Relaxed structures: SiGe7

One point defect at a time was put into SiGe7: Ge vacancy (site 2 of 5); Si-on-Ge antisite (site 2 of 5); Ge vacancy (site 4 of 5). The perfect cell has 32 atoms. Its lattice was held, and the atoms relaxed.

A neutral Ge vacancy (site 2 of 5) in SiGe7 (Amm2), 32-atom cell, relaxed in PBE (GPAW):
31
Lattice="-8.112 0 0 4.056 -8.1059 0 0 0 11.4325" pbc="T T T"
Ge 0 -8.049 0.066
Ge 0 -4.068 0.075
Ge -4.056 -4.036 0.05
Ge -2.064 -8.016 1.501
Ge 2.064 -8.016 1.501
Si -6.072 -4.067 1.475
Si -2.04 -4.067 1.475
Ge -6.079 -2.028 2.834
Ge -2.033 -2.028 2.834
Ge -2.217 -5.986 3.05
Ge 2.217 -5.986 3.05
Ge 0 -6.075 4.258
Ge -4.056 -2.104 4.291
Ge 0 -1.991 4.277
Ge -4.056 -4.419 5.399
Ge -4.056 -7.989 5.683
Ge 0 -4.055 5.75
Ge -4.056 -0.018 5.758
Ge -5.996 -4.098 7.043
Ge -2.116 -4.098 7.043
Si -2.046 -8.091 7.115
Si 2.046 -8.091 7.115
Ge -6.064 -2.025 8.517
Ge -2.048 -2.025 8.517
Ge -2.025 -6.1 8.55
Ge 2.025 -6.1 8.55
Ge -4.056 -6.073 10.005
Ge 0 -6.063 10.009
Ge 0 -2.067 9.968
Ge -4.056 -1.983 10.017
Ge 0 -0.013 11.424

A neutral Si-on-Ge antisite (site 2 of 5) in SiGe7 (Amm2), 32-atom cell, relaxed in PBE (GPAW):
32
Lattice="-8.112 0 0 4.056 -8.1059 0 0 0 11.4325" pbc="T T T"
Ge 0 -8.097 0.011
Ge -4.056 -4.05 0.036
Ge 0 -4.061 0.05
Ge -2.035 -8.102 1.434
Ge 2.035 -8.102 1.434
Si -6.078 -4.058 1.438
Si -2.034 -4.058 1.438
Ge -6.084 -2.053 2.841
Ge -2.028 -2.053 2.841
Ge -2.06 -6.053 2.867
Ge 2.06 -6.053 2.867
Si -4.056 -6.078 4.286
Ge 0 -6.079 4.287
Ge -4.056 -2.036 4.285
Ge 0 -2.018 4.285
Ge -4.056 -8.069 5.728
Ge -4.056 -4.089 5.688
Ge 0 -4.048 5.717
Ge -4.056 -0.004 5.756
Si -2.034 -8.1 7.139
Si 2.034 -8.1 7.139
Ge -6.077 -4.058 7.135
Ge -2.035 -4.058 7.135
Ge -6.084 -2 8.549
Ge -2.028 -2 8.549
Ge -2.027 -6.106 8.557
Ge 2.027 -6.106 8.557
Ge -4.056 -6.08 10.001
Ge 0 -6.08 10.004
Ge -4.056 -2.016 10.002
Ge 0 -2.037 10.002
Ge 0 -0.004 11.428

A neutral Ge vacancy (site 4 of 5) in SiGe7 (Amm2), 32-atom cell, relaxed in PBE (GPAW):
{"group": "Cmm2", "cell": {"a": 8.112, "b": 16.212, "c": 11.432}, "sites": [["Ge", "2a", 0, 0, 0.1192], ["Ge", "4c", 0.25, 0.25, 0.0013], ["Ge", "4c", 0.25, 0.25, 0.4971], ["Ge", "4d", 0.2158, 0.5, 0.0238], ["Ge", "4d", 0.2497, 0.5, 0.5018], ["Ge", "4e", 0, 0.1199, 0.7541], ["Ge", "4e", 0, 0.1261, 0.2489], ["Ge", "4e", 0, 0.247, 0.6252], ["Ge", "4e", 0, 0.3762, 0.7485], ["Ge", "4e", 0, 0.3839, 0.2312], ["Ge", "8f", 0.2438, 0.3766, 0.3686], ["Ge", "8f", 0.2458, 0.3796, 0.8808], ["Si", "2a", 0, 0, 0.6243], ["Si", "2b", 0, 0.5, 0.6243], ["Si", "4e", 0, 0.2511, 0.123]]}
